Relaxed structures: Sc2TiBiO6

Biaxial strain was applied to Sc2TiBiO6 in the (11-20) plane. Positive strain is tensile. Indices refer to the conventional cell of the ordered crystal (R3). The atoms and the rest of the lattice relaxed, so that the only stress is the imposed one.

Sc2TiBiO6 (R3), +0.8% biaxial strain in the (11-20) plane, spin-polarized, relaxed in PBEsol (VASP):
10
Lattice="4.1726 -2.8751 2.7017 0.3799 -5.7544 -0.005 4.175 -2.8798 -2.7103" pbc="T T T"
O 5.462 -7.275 -1.883
O 5.445 -4.016 -1.232
O 2.287 -6.417 -1.017
Sc 6.151 -8.103 -0.009
Bi 4.102 -5.417 -0.011
Sc 1.968 -2.59 -0.001
Ti 0.147 -0.193 0.002
O 6.825 -6.24 0.888
O 4.204 -8.222 0.95
O 4.029 -5.09 2.248

Sc2TiBiO6 (R3), +1.6% biaxial strain in the (11-20) plane, spin-polarized, relaxed in PBEsol (VASP):
10
Lattice="4.2048 -2.8959 2.6773 0.383 -5.8 -0.0096 4.209 -2.9047 -2.6931" pbc="T T T"
O 5.511 -7.341 -1.889
O 5.485 -4.043 -1.216
O 2.297 -6.474 -1.014
Sc 6.201 -8.163 -0.016
Bi 4.127 -5.456 -0.021
Sc 1.982 -2.605 -0.001
Ti 0.151 -0.197 0.004
O 4.237 -8.292 0.927
O 6.888 -6.29 0.875
O 4.06 -5.127 2.232

Sc2TiBiO6 (R3), +2.4% biaxial strain in the (11-20) plane, spin-polarized, relaxed in PBEsol (VASP):
10
Lattice="4.2365 -2.9156 2.6496 0.386 -5.8457 -0.0167 4.2437 -2.9307 -2.677" pbc="T T T"
O 5.558 -7.407 -1.898
O 5.524 -4.071 -1.203
O 2.307 -6.534 -1.014
Sc 6.252 -8.223 -0.028
Bi 4.154 -5.498 -0.035
Sc 1.998 -2.618 -0.004
Ti 0.154 -0.201 0.007
O 4.271 -8.357 0.899
O 6.953 -6.34 0.858
O 4.09 -5.163 2.213

Sc2TiBiO6 (R3), +2.4% biaxial strain in the (11-20) plane, other dimensions held, spin-polarized, relaxed in PBEsol (VASP):
10
Lattice="4.2401 -2.9231 2.7271 0.386 -5.8457 0 4.2401 -2.9231 -2.7271" pbc="T T T"
O 5.563 -7.405 -1.906
O 5.514 -4.073 -1.233
O 2.316 -6.51 -1.01
Sc 6.251 -8.235 0.001
Bi 4.145 -5.474 -0.008
Sc 1.997 -2.626 0.002
Ti 0.153 -0.198 0.003
O 6.96 -6.348 0.916
O 4.27 -8.381 0.971
O 4.093 -5.162 2.264
